PbZn3Se2Te2 (Pm)

This crystal was built from PbCd3Se2Te2 (Pm; itself made from CdSe by substitution) by replacing Cd by Zn.

How was it computed?
We optimised the atoms and lattice with plane-wave PBE in VASP, keeping the symmetry. We then ran the hybrid HSE06@PBE (GPAW) on the result.

Computing times, on virtual CPUs of a shared server
Method | k-points | One run
PBE (VASP) | 3×5×2 | not given
HSE06@PBE (GPAW) | 2×3×1 | 6.8 min on 4 CPUs
One run is the wall time to compute the 16-atom cell from scratch, at fixed geometry with those k-points, plus any analysis of its bands, orbitals and charges, which differs between methods.

A machine-learned potential finds that this structure, once disturbed, distorts and gains at least 13 meV per atom. Spin-orbit coupling is left out of the properties listed below, though the crystal holds Pb and Te.

What does the calculation predict?
Method | Band gap (eV) | Formation energy (eV/atom) | Volume per atom (Å³) | Harmonic-mean electron mass (m_e)
PBE | 0.86 | −0.470 | 29.28 | 0.350
HSE06@PBE | 1.44 | n/a | n/a | n/a

In PBE the gap is indirect; the valence edge is mainly Te p. Local-orbital LDA in the program CP2K disagrees on the volume per atom, giving 26.71 Å³.

What is known of its stability?
At 0 K, the machine-learned potential SevenNet-l3i5 finds almost no stiffness against one strain.

Where are the atoms?
The crystal is monoclinic, Pm (No. 6), with a = 7.275 Å, b = 4.303 Å, c = 14.991 Å, β = 93.3°. Its sites are Se 1b (0.171, 1/2, 0.0501), 1a (0.149, 0, 0.5396), 1a (0.987, 0, 0.8259), 1b (0.504, 1/2, 0.8475); Zn 1a (0.020, 0, 0.9934), 1b (1/2, 1/2, 0.0147), 1a (0.701, 0, 0.2446), 1b (0.182, 1/2, 0.2179), 1b (0.989, 1/2, 0.4923), 1b (0.813, 1/2, 0.7861); Te 1a (0.693, 0, 0.0661), 1a (0.352, 0, 0.2790), 1b (0.876, 1/2, 0.3138), 1b (0.705, 1/2, 0.6073); Pb 1a (0.516, 0, 0.4827), 1a (0.342, 0, 0.7389).